Pb2MgSTeSe (Cm)

Pb2MgSTeSe was built from Pb2SnSTe2 (P3m1; itself made from PbTe by substitution) by replacing 50% of the Te by Se in an ordered pattern, then replacing Sn by Mg.

Method
Structure relaxed by PBEsol in our DFT code. Also run on that structure: the hybrid HSE06 (VASP). Relaxed separately: the machine-learned potential MACE-MPA-0.

Computing times, on virtual CPUs of a shared AMD EPYC server
Method | k-points | One run
PBEsol (our DFT code) | 6×4×6 | 3 min on 1 CPU
r2SCAN (our DFT code) | 6×4×6 | 2.2 min on 1 CPU
HSE06 (VASP) | 4×2×4 | not given
r2SCANh (our DFT code) | 4×2×4 | 2.4 min on 4 CPUs
MACE-MPA-0 | n/a | under 1 s on 1 CPU
One run is the wall time to compute the 12-atom cell from scratch, at fixed geometry with those k-points, plus any analysis of its bands, orbitals and charges, which differs between methods. Semilocal runs correct the energies, forces and stresses of HSE06 (VASP) and r2SCANh (our DFT code) for a coarse k-mesh, and a single run's time leaves them out.

Spin-orbit coupling is left out of the properties listed below, though the crystal holds Pb and Te. The formation energy's elemental references include the S8 molecule. The HSE06 k-mesh is coarse, which can put its gap about 0.1 eV off.

Structure
The crystal is monoclinic, Cm (No. 8), with a = 21.872 Å, b = 4.142 Å, c = 7.481 Å, β = 109.2°. Its sites are S 2a (0.6538, 0, 0.318), 2a (0.1560, 0, 0.868); Mg 2a (0.0859, 0, 0.357), 2a (0.5920, 0, 0.947); Se 2a (0.0106, 0, 0.996), 2a (0.8309, 0, 0.161); Te 2a (0.5232, 0, 0.522), 2a (0.3286, 0, 0.678); Pb 2a (0.2438, 0, 0.237), 2a (0.7312, 0, 0.751), 2a (0.9204, 0, 0.574), 2a (0.4234, 0, 0.092).

Stability
At 0 K, PBEsol finds no imaginary vibration at the zone centre, though r2SCAN in our DFT code finds a vibration that is very soft or unstable.

Properties
Band gap (eV): PBEsol gives 0.38, HSE06 gives 0.85
Formation energy (eV/atom): PBEsol gives −0.668, MACE-MPA-0 gives −0.682
Volume per atom (Å³): PBEsol gives 26.67, MACE-MPA-0 gives 28.34
Bulk modulus (GPa): PBEsol gives 49, MACE-MPA-0 gives 35

In PBEsol the gap is direct. The hybrid r2SCANh in our DFT code disagrees on the band gap, giving 1.17 eV.